Relaxed structures: SrLa2Cu6

In SrLa2Cu6, a fraction x of the Cu atoms was replaced by Ag. Every composition used one cell of 9 atoms with 6 of these sites, and the atoms and the lattice relaxed.

SrLa2Cu6 (P6/mmm), relaxed in PBEsol (Quantum ESPRESSO):
{"group": "P6/mmm", "cell": {"a": 7.358, "c": 3.858}, "sites": [["Cu", "6k", 0, 0.3352, 0.5], ["La", "2c", "1/3", "2/3", 0], ["Sr", "1a", 0, 0, 0]]}

SrLa2Cu4Ag2 (Amm2), relaxed in PBEsol (Quantum ESPRESSO):
{"group": "Amm2", "cell": {"a": 3.829, "b": 13.269, "c": 7.639}, "sites": [["Ag", "4e", 0.5, 0.1658, 0.1657], ["Cu", "2b", 0.5, 0, 0.3482], ["Cu", "2b", 0.5, 0, 0.6661], ["Cu", "4e", 0.5, 0.1629, 0.8244], ["La", "4d", 0, 0.1612, 0.5062], ["Sr", "2a", 0, 0, 0.9929]]}

SrLa2Cu3Ag3 (P-62m), relaxed in PBEsol (Quantum ESPRESSO):
{"group": "P-62m", "cell": {"a": 7.789, "c": 3.812}, "sites": [["Ag", "3g", 0, 0.3304, 0.5], ["Cu", "3g", 0, 0.6607, 0.5], ["La", "2c", "1/3", "2/3", 0], ["Sr", "1a", 0, 0, 0]]}

SrLa2CuAg5 (Amm2), relaxed in PBEsol (Quantum ESPRESSO):
{"group": "Amm2", "cell": {"a": 3.757, "b": 13.951, "c": 8.103}, "sites": [["Ag", "2b", 0.5, 0, 0.3427], ["Ag", "4e", 0.5, 0.1615, 0.8285], ["Ag", "4e", 0.5, 0.1678, 0.1671], ["Cu", "2b", 0.5, 0, 0.6618], ["La", "4d", 0, 0.1627, 0.5043], ["Sr", "2a", 0, 0, 0.9957]]}

SrLa2Ag6 (P6/mmm), relaxed in PBEsol (Quantum ESPRESSO):
{"group": "P6/mmm", "cell": {"a": 8.224, "c": 3.717}, "sites": [["Ag", "6k", 0, 0.3345, 0.5], ["La", "2c", "1/3", "2/3", 0], ["Sr", "1a", 0, 0, 0]]}
